Crystal record: CoNiPt2 (I4/mmm)

This crystal was derived from CoPt (P4/mmm) by replacing 50% of the Co by Ni in an ordered pattern.

How was it computed?
We optimised the atoms and lattice with plane-wave PBEsol in VASP, keeping the symmetry. For comparison we relaxed it with the machine-learned potential MACE-MPA-0.

Computing times, on virtual CPUs of a shared server
Method | k-points | One run
PBEsol (VASP) | 10×10×10 | not given
r2SCAN (Quantum ESPRESSO) | 10×10×10 | 15 min on 12 CPUs
MACE-MPA-0 | n/a | under 1 s on 1 CPU
One run is the wall time to compute the 4-atom cell from scratch, at fixed geometry with those k-points, plus any analysis of its bands, orbitals and charges, which differs between methods.

The plasma energy is the unscreened one, from the bands' slopes on the Fermi surface, which was sampled on a fine grid of its own, and not on the k-mesh. It is not the plasmon's energy, which is shifted by transitions between bands. Among metals that have been measured, Drude fits to optical data mostly come within 10% of such values for simple and noble metals. They are up to about 40% lower for transition metals and their compounds, and lower still for strongly correlated ones. The mean over directions is a root mean square. Spin-orbit coupling can matter with Pt: in tests on metals with 5d elements, it lowered the plasma energy by 5% typically and 17% at most. Bulk CoNiPt2 was computed with parallel spins. At its relaxed geometry under PBEsol, one antiparallel start ends about 50 meV per magnetic atom higher, and no other order was tried.

Where are the atoms?
data_CoNiPt2
_symmetry_space_group_name_H-M 'I4/mmm'
_symmetry_Int_Tables_number 139
_cell_length_a 3.777
_cell_length_b 3.777
_cell_length_c 7.224
_cell_angle_alpha 90
_cell_angle_beta 90
_cell_angle_gamma 90
loop_
_atom_site_label
_atom_site_fract_x
_atom_site_fract_y
_atom_site_fract_z
Ni1 0 0 0
Co1 0 0 0.5
Pt1 0 0.5 0.25

What does the calculation predict?
Method | Formation energy (eV/atom) | Spin moment per atom (μB) | Volume per atom (Å³) | Drude plasma energy (mean over directions), in eV
PBEsol | −0.086 | 0.81 | 12.88 | 6.42
MACE-MPA-0 | −0.100 | n/a | 13.49 | n/a

It has no band gap in PBEsol, and the states at the Fermi level are mainly Co d, Ni d and Pt d.

What has been measured?
The measured lattice constant a is 2.6975 Å (Woolley et al., 1960; on samples of about this composition whose sites are disordered), while PBEsol gives 2.671 Å for the parent's cell size.

What is known of its stability?
At 0 K, PBEsol finds no imaginary vibration at the zone centre. Its PBEsol energy of mixing from CoPt and NiPt in the P4/mmm structure is −4 meV/atom.